Relaxed structures: TaMoN2

In TaMoN2, every Ta atom was replaced by Nb or W. Each began in the structure of TaMoN2, and the atoms and the lattice relaxed within its symmetry.

WMoN2 (P-3m1), held on the lattice of TaMoN2, relaxed in PBEsol (VASP):
{"group": "P-3m1", "cell": {"a": 2.867, "c": 5.741}, "sites": [["Mo", "1a", 0, 0, 0], ["N", "2d", "1/3", "2/3", 0.7483], ["W", "1b", 0, 0, 0.5]]}
